Relaxed structures: CdSnS2

In CdSnS2, every Cd atom was replaced by Mg, Hg or Pb. Each began in the structure of CdSnS2, and the atoms and the lattice relaxed within its symmetry.

CdSnS2 (P63mc), relaxed in r2SCAN+rVV10 (our DFT code):
{"group": "P6_3mc", "cell": {"a": 3.994, "c": 15.059}, "sites": [["Cd", "2b", "1/3", "2/3", 0.4078], ["S", "2b", "1/3", "2/3", 0.5785], ["S", "2b", "1/3", "2/3", 0.8408], ["Sn", "2b", "1/3", "2/3", 0.1729]]}

CdSnS2 (P63mc), relaxed in rVV10 (our DFT code):
{"group": "P6_3mc", "cell": {"a": 4.064, "c": 15.2}, "sites": [["Cd", "2b", "1/3", "2/3", 0.408], ["S", "2b", "1/3", "2/3", 0.5789], ["S", "2b", "1/3", "2/3", 0.8399], ["Sn", "2b", "1/3", "2/3", 0.1732]]}

CdSnS2 (P63mc), relaxed in LDA (SIESTA):
{"group": "P6_3mc", "cell": {"a": 3.945, "c": 14.761}, "sites": [["Cd", "2b", "1/3", "2/3", 0.4087], ["S", "2b", "1/3", "2/3", 0.5784], ["S", "2b", "1/3", "2/3", 0.8362], ["Sn", "2b", "1/3", "2/3", 0.1767]]}

MgSnS2 (P63mc), relaxed in rVV10 (our DFT code):
{"group": "P6_3mc", "cell": {"a": 3.991, "c": 14.898}, "sites": [["Mg", "2b", "1/3", "2/3", 0.4044], ["S", "2b", "1/3", "2/3", 0.574], ["S", "2b", "1/3", "2/3", 0.8495], ["Sn", "2b", "1/3", "2/3", 0.1721]]}

HgSnS2 (P63mc), relaxed in rVV10 (our DFT code):
{"group": "P6_3mc", "cell": {"a": 4.074, "c": 15.254}, "sites": [["Hg", "2b", "1/3", "2/3", 0.4105], ["S", "2b", "1/3", "2/3", 0.5803], ["S", "2b", "1/3", "2/3", 0.8347], ["Sn", "2b", "1/3", "2/3", 0.1746]]}

HgSnS2 (P63mc), relaxed in LDA (SIESTA):
{"group": "P6_3mc", "cell": {"a": 3.952, "c": 14.787}, "sites": [["Hg", "2b", "1/3", "2/3", 0.4106], ["S", "2b", "1/3", "2/3", 0.5795], ["S", "2b", "1/3", "2/3", 0.8315], ["Sn", "2b", "1/3", "2/3", 0.1784]]}

PbSnS2 (P63mc), unstable to distortion according to a learned potential, relaxed in r2SCAN+rVV10 (our DFT code):
{"group": "P6_3mc", "cell": {"a": 3.856, "c": 18.676}, "sites": [["Pb", "2b", "1/3", "2/3", 0.4067], ["S", "2b", "1/3", "2/3", 0.5955], ["S", "2b", "1/3", "2/3", 0.8259], ["Sn", "2b", "1/3", "2/3", 0.1718]]}

PbSnS2 (P63mc), unstable to distortion according to a learned potential, relaxed in rVV10 (our DFT code) (doubtful: it relaxed to a cell whose proportions differ from the given one's by over 8%):
{"group": "P6_3mc", "cell": {"a": 4.006, "c": 17.82}, "sites": [["Pb", "2b", "1/3", "2/3", 0.4089], ["S", "2b", "1/3", "2/3", 0.5936], ["S", "2b", "1/3", "2/3", 0.8241], ["Sn", "2b", "1/3", "2/3", 0.1734]]}

PbSnS2 (P63mc), held on the lattice of CdSnS2, relaxed in r2SCAN+rVV10 (our DFT code):
{"group": "P6_3mc", "cell": {"a": 3.994, "c": 15.061}, "sites": [["Pb", "2b", "1/3", "2/3", 0.4103], ["S", "2b", "1/3", "2/3", 0.5927], ["S", "2b", "1/3", "2/3", 0.8163], ["Sn", "2b", "1/3", "2/3", 0.1806]]}

PbSnS2 (P63mc), held on the lattice of CdSnS2, relaxed in rVV10 (our DFT code):
{"group": "P6_3mc", "cell": {"a": 4.064, "c": 15.2}, "sites": [["Pb", "2b", "1/3", "2/3", 0.4109], ["S", "2b", "1/3", "2/3", 0.5922], ["S", "2b", "1/3", "2/3", 0.8165], ["Sn", "2b", "1/3", "2/3", 0.1805]]}
